Computed properties of PbGe5Si2 (P3m1)

This crystal was modelled from SnGe5Si2 (P3m1; itself made from Ge by substitution) by replacing Sn by Pb.

Method
Structure relaxed by r2SCAN in our DFT code. Relaxed separately: PBEsol (our DFT code).

Computing times, on virtual CPUs of a shared AMD EPYC server
Method | k-points | One run
r2SCAN (our DFT code) | 10×10×3 | 72 s on 1 CPU
PBEsol (our DFT code) | 10×10×3 | 53 s on 1 CPU
SCAN (GPAW) | 10×10×3 | not given
r2SCAN-L (VASP) | 10×10×3 | not given
HSE06 (our DFT code) | 8×8×3 | 1.7 min on 6 CPUs
One run is the wall time to compute the 8-atom cell from scratch, at fixed geometry with those k-points, plus any analysis of its bands, orbitals and charges, which differs between methods.

For the thermal conductivity, force constants were fitted to randomly displaced supercells, with k-meshes of their own, for the phonons' Boltzmann equation with three-phonon, four-phonon and isotope scattering. The crystal is perfect, ordered and at its 0 K volume, and conduction and scattering by electrons are left out. With r2SCAN or PBEsol, half of about 90 measured crystals came within a fifth and nine in ten within a factor of 2, not counting the softest and most anharmonic, for which no value is given. Where a gap was too narrow for Born charges, long-range dipole forces are left out, which in tests changed a value by up to about 10%. A random alloy can conduct several times less than an ordered one, and tens of times less if its masses differ widely.

Structure
The crystal is trigonal (P3m1). Its primitive cell in extended XYZ format, in Å:
8
Lattice="4.0498 0 0 -2.0249 3.5072 0 0 0 13.5372" pbc="T T T"
Si 0 0 5.638
Si 0 0 7.983
Ge 0 0 12.037
Ge 0 2.338 4.884
Ge 2.025 1.169 8.736
Ge 2.025 1.169 11.229
Ge 0 2.338 2.422
Pb 0 0 1.219

Stability
At 0 K, r2SCAN finds no imaginary vibration at the zone centre, though PBEsol finds a vibration that is very soft or unstable. In r2SCAN it is unstable against its elements.

Properties
Property | Method and value
Formation energy (eV/atom) | r2SCAN gives 0.139, PBEsol gives 0.142
Volume per atom (Å³) | r2SCAN gives 24.03, PBEsol gives 23.91
Mean lattice thermal conductivity at 300 K (W/(m K)) | r2SCAN gives 8.4
Bulk modulus (GPa) | PBEsol gives 63

It has no band gap in r2SCAN. It has none in HSE06 either.